Triclinic Cu2CdGeSe2S2 from first principles

Cu2CdGeSe2S2 was modelled from Cu2ZnGeSe4 (I-4) by replacing Zn by Cd, then replacing 50% of the Se by S in an ordered pattern.

Our DFT code relaxed the cell in r2SCAN, with our DFT code's soft PAW datasets, plane waves to 500 eV, Gaussian smearing of 0.02 eV. That geometry also served for G0W0@r2SCAN (VASP).

Computing times, on virtual CPUs of a shared AMD EPYC server
Method | k-points | One run
r2SCAN (our DFT code) | 6×6×6 | 4.8 min on 1 CPU
LAK (VASP) | 6×6×6 | not given
r2SCANh (our DFT code) | 3×3×3 | 3 min on 1 CPU
HSE06 (VASP) | 4×4×4 | not given
G0W0@r2SCAN (VASP) | 3×3×3 | not given
evGW0@PBEsol (VASP) | 3×3×3 | not given
One run is the wall time to compute the 8-atom cell from scratch, at fixed geometry with those k-points, plus any analysis of its bands, orbitals and charges, which differs between methods. Semilocal runs correct the energies, forces and stresses of r2SCANh (our DFT code) for a coarse k-mesh, and a single run's time leaves them out.

The G0W0@r2SCAN gap is rough, as its basis and k-mesh aren't fully converged. The formation energy's elemental references include the S8 molecule.

data_Cu2CdGeSe2S2
_symmetry_space_group_name_H-M 'P1'
_symmetry_Int_Tables_number 1
_cell_length_a 5.544
_cell_length_b 5.547
_cell_length_c 6.785
_cell_angle_alpha 66.25
_cell_angle_beta 66.26
_cell_angle_gamma 90
loop_
_atom_site_label
_atom_site_fract_x
_atom_site_fract_y
_atom_site_fract_z
Cu1 0.9978 0.9711 0.0004
Cu2 0.7722 0.2549 0.5003
Cd1 0.4981 0.52 0.9998
Ge1 0.2377 0.7532 0.4998
S1 0.905 0.8989 0.7299
S2 0.0985 0.6387 0.2701
Se1 0.3568 0.3639 0.7383
Se2 0.6338 0.0992 0.2615

Property | Method and value
Band gap (eV) | r2SCAN gives 0.47, G0W0@r2SCAN gives 0.76
Formation energy (eV/atom) | r2SCAN gives −0.462
Volume per atom (Å³) | r2SCAN gives 21.44

In r2SCAN the valence edge is mainly Cu d and S p. The self-consistent evGW0@PBEsol in the program VASP gives a band gap of 0.65 eV. The hybrid HSE06 in the program VASP disagrees on the band gap, giving 1.26 eV. The hybrid r2SCANh in our DFT code disagrees on the band gap, giving 1.19 eV.

At 0 K, r2SCAN finds no imaginary vibration at the zone centre. Its r2SCAN energy of mixing from Cu2CdGeSe4 and Cu2CdGeS4 in the I-4 structure is +3 meV/atom.